V2SiC (P4/mmm)

V2SiC was built from TaC (Fm-3m) by replacing 50% of the C by Si in an ordered pattern, then replacing Ta by V.

The geometry is from PBE (420 eV cutoff) under symmetry constraints. Values from the machine-learned potential PET-OMAD-S and r2SCAN follow a separate relaxation.

Computing times, on virtual CPUs of a shared Intel Xeon (Granite Rapids) server
Method | k-points | One run
PBE | 11×11×8 | 16 s on 1 CPU
r2SCAN | 11×11×8 | 12 s on 1 CPU
PET-OMAD-S | n/a | under 1 s on 1 CPU
One run is the wall time to compute the 4-atom cell from scratch, at fixed geometry with those k-points, plus any analysis of its bands, orbitals and charges, which differs between methods.

A machine-learned potential finds that this structure, once disturbed, distorts and gains at least 80 meV per atom. The density of states is a broadened average over interpolated bands, and can be 20% or more from the value at the Fermi level itself. The formation energy's elemental references include diamond-cubic C.

{"space_group": "P4/mmm (No. 123)", "abc_angstrom": [3.215, 3.215, 4.561], "angles": [90, 90, 90], "sites": [["Si", "1b", 0, 0, 0.5], ["C", "1c", 0.5, 0.5, 0], ["V", "1a", 0, 0, 0], ["V", "1d", 0.5, 0.5, 0.5]]}

At 0 K, PBE finds it unstable, with imaginary vibration at the zone centre (down to 110i cm⁻¹). In PBE it is unstable against its elements.

Property | Method and value
Formation energy (eV/atom) | PBE gives 0.197, PET-OMAD-S gives 0.151
Volume per atom (Å³) | PBE gives 11.79, PET-OMAD-S gives 11.44, r2SCAN gives 11.65
Bulk modulus (GPa) | PBE gives 188, PET-OMAD-S gives 199, r2SCAN gives 198
Density of states at E_F (states/eV per atom) | PBE gives 0.76, r2SCAN gives 0.71
Shear modulus (GPa) | PBE gives 89, PET-OMAD-S gives 102, r2SCAN gives 99
Debye temperature from elasticity (K) | PBE gives 616, PET-OMAD-S gives 654, r2SCAN gives 647
Highest phonon at Γ (cm⁻¹) | PBE gives 539, PET-OMAD-S gives 563

It has no band gap in PBE, and the states at the Fermi level are mainly V d.